Relaxed structures: BSi2P

In BSi2P, one B atom in 10 was replaced by Al, Zn or Ga. All runs used one cell of 40 atoms, in which the atoms and the lattice relaxed.

Al substituting for B in BSi2P (I-42d), 1 in 10, relaxed in r2SCAN:
{"group": "I-4", "cell": {"a": 11.213, "c": 9.99}, "sites": [["Al", "2d", 0, 0.5, 0.75], ["B", "2b", 0, 0, 0.5], ["B", "8g", 0.1026, 0.2002, 0.2495], ["B", "8g", 0.1033, 0.7069, 0.0095], ["P", "2a", 0, 0, 0], ["P", "2c", 0, 0.5, 0.25], ["P", "8g", 0.096, 0.1965, 0.7477], ["P", "8g", 0.102, 0.7028, 0.4931], ["Si", "8g", 0.0281, 0.8611, 0.3719], ["Si", "8g", 0.0398, 0.33, 0.1274], ["Si", "8g", 0.0667, 0.3501, 0.604], ["Si", "8g", 0.0714, 0.8401, 0.877], ["Si", "8g", 0.236, 0.2576, 0.3692]]}

Al substituting for B in BSi2P (I-42d), 1 in 10, relaxed in PBEsol:
{"group": "I-4", "cell": {"a": 11.182, "c": 9.964}, "sites": [["Al", "2d", 0, 0.5, 0.75], ["B", "2b", 0, 0, 0.5], ["B", "8g", 0.1028, 0.2001, 0.2496], ["B", "8g", 0.1032, 0.7074, 0.0101], ["P", "2a", 0, 0, 0], ["P", "2c", 0, 0.5, 0.25], ["P", "8g", 0.0955, 0.1965, 0.7476], ["P", "8g", 0.1025, 0.703, 0.4924], ["Si", "8g", 0.0275, 0.8615, 0.3717], ["Si", "8g", 0.0395, 0.3294, 0.1277], ["Si", "8g", 0.0669, 0.3499, 0.6027], ["Si", "8g", 0.0719, 0.8398, 0.8771], ["Si", "8g", 0.2361, 0.2576, 0.3688]]}

Al substituting for B in BSi2P (I-42d), 1 in 10, relaxed in HSE06:
{"group": "I-4", "cell": {"a": 11.192, "c": 9.974}, "sites": [["Al", "2d", 0, 0.5, 0.75], ["B", "2b", 0, 0, 0.5], ["B", "8g", 0.1026, 0.2002, 0.2495], ["B", "8g", 0.1033, 0.707, 0.0096], ["P", "2a", 0, 0, 0], ["P", "2c", 0, 0.5, 0.25], ["P", "8g", 0.0959, 0.1963, 0.7477], ["P", "8g", 0.1021, 0.7029, 0.493], ["Si", "8g", 0.0279, 0.8612, 0.3719], ["Si", "8g", 0.0397, 0.33, 0.1274], ["Si", "8g", 0.0667, 0.35, 0.6037], ["Si", "8g", 0.0715, 0.8401, 0.877], ["Si", "8g", 0.2361, 0.2576, 0.3691]]}

Zn substituting for B in BSi2P (I-42d), 1 in 10, relaxed in r2SCAN:
{"group": "I-4", "cell": {"a": 11.181, "c": 9.974}, "sites": [["B", "2b", 0, 0, 0.5], ["B", "8g", 0.1022, 0.1997, 0.2497], ["B", "8g", 0.1025, 0.7058, 0.0085], ["P", "2a", 0, 0, 0], ["P", "2c", 0, 0.5, 0.25], ["P", "8g", 0.0966, 0.1988, 0.7475], ["P", "8g", 0.1015, 0.7024, 0.4937], ["Si", "8g", 0.0289, 0.861, 0.3722], ["Si", "8g", 0.0399, 0.3297, 0.1275], ["Si", "8g", 0.065, 0.3558, 0.6067], ["Si", "8g", 0.0707, 0.8397, 0.8765], ["Si", "8g", 0.2351, 0.2572, 0.3703], ["Zn", "2d", 0, 0.5, 0.75]]}

Zn substituting for B in BSi2P (I-42d), 1 in 10, relaxed in PBEsol:
{"group": "I-4", "cell": {"a": 11.152, "c": 9.946}, "sites": [["B", "2b", 0, 0, 0.5], ["B", "8g", 0.1024, 0.7062, 0.0091], ["B", "8g", 0.1024, 0.1996, 0.2498], ["P", "2a", 0, 0, 0], ["P", "2c", 0, 0.5, 0.25], ["P", "8g", 0.0961, 0.1989, 0.7474], ["P", "8g", 0.1019, 0.7025, 0.4931], ["Si", "8g", 0.0283, 0.8614, 0.372], ["Si", "8g", 0.0397, 0.3292, 0.1278], ["Si", "8g", 0.0652, 0.3559, 0.6058], ["Si", "8g", 0.0711, 0.8394, 0.8766], ["Si", "8g", 0.2351, 0.2572, 0.3701], ["Zn", "2d", 0, 0.5, 0.75]]}

Ga substituting for B in BSi2P (I-42d), 1 in 10, relaxed in r2SCAN:
{"group": "I-4", "cell": {"a": 11.199, "c": 9.972}, "sites": [["B", "2b", 0, 0, 0.5], ["B", "8g", 0.1022, 0.2002, 0.2494], ["B", "8g", 0.103, 0.7058, 0.0081], ["Ga", "2d", 0, 0.5, 0.75], ["P", "2a", 0, 0, 0], ["P", "2c", 0, 0.5, 0.25], ["P", "8g", 0.0966, 0.1967, 0.7481], ["P", "8g", 0.1016, 0.7025, 0.494], ["Si", "8g", 0.0283, 0.861, 0.3722], ["Si", "8g", 0.0398, 0.3302, 0.1269], ["Si", "8g", 0.0658, 0.3527, 0.6069], ["Si", "8g", 0.0712, 0.8401, 0.8767], ["Si", "8g", 0.2353, 0.2578, 0.37]]}

Ga substituting for B in BSi2P (I-42d), 1 in 10, relaxed in PBEsol:
{"group": "I-4", "cell": {"a": 11.17, "c": 9.947}, "sites": [["B", "2b", 0, 0, 0.5], ["B", "8g", 0.1024, 0.2002, 0.2495], ["B", "8g", 0.103, 0.7062, 0.0086], ["Ga", "2d", 0, 0.5, 0.75], ["P", "2a", 0, 0, 0], ["P", "2c", 0, 0.5, 0.25], ["P", "8g", 0.0961, 0.1967, 0.748], ["P", "8g", 0.102, 0.7026, 0.4934], ["Si", "8g", 0.0277, 0.8613, 0.3721], ["Si", "8g", 0.0395, 0.3296, 0.1272], ["Si", "8g", 0.066, 0.3525, 0.6059], ["Si", "8g", 0.0717, 0.8398, 0.8769], ["Si", "8g", 0.2353, 0.2578, 0.3696]]}

Ga substituting for B in BSi2P (I-42d), 1 in 10, relaxed in r2SCAN+D3(BJ):
{"group": "I-4", "cell": {"a": 11.151, "c": 9.929}, "sites": [["B", "2b", 0, 0, 0.5], ["B", "8g", 0.1023, 0.2002, 0.2495], ["B", "8g", 0.103, 0.7059, 0.0082], ["Ga", "2d", 0, 0.5, 0.75], ["P", "2a", 0, 0, 0], ["P", "2c", 0, 0.5, 0.25], ["P", "8g", 0.0965, 0.1968, 0.7481], ["P", "8g", 0.1017, 0.7025, 0.4939], ["Si", "8g", 0.0283, 0.861, 0.3722], ["Si", "8g", 0.0398, 0.3301, 0.127], ["Si", "8g", 0.0659, 0.3527, 0.6067], ["Si", "8g", 0.0712, 0.84, 0.8768], ["Si", "8g", 0.2353, 0.2578, 0.3699]]}

Ga substituting for B in BSi2P (I-42d), 1 in 10, relaxed in HSE06:
{"group": "I-4", "cell": {"a": 11.18, "c": 9.959}, "sites": [["B", "2b", 0, 0, 0.5], ["B", "8g", 0.1023, 0.2002, 0.2494], ["B", "8g", 0.1031, 0.706, 0.0084], ["Ga", "2d", 0, 0.5, 0.75], ["P", "2a", 0, 0, 0], ["P", "2c", 0, 0.5, 0.25], ["P", "8g", 0.0964, 0.1966, 0.748], ["P", "8g", 0.1018, 0.7027, 0.4938], ["Si", "8g", 0.0281, 0.861, 0.3722], ["Si", "8g", 0.0397, 0.3301, 0.127], ["Si", "8g", 0.066, 0.3521, 0.6062], ["Si", "8g", 0.0713, 0.84, 0.8768], ["Si", "8g", 0.2355, 0.2578, 0.3697]]}
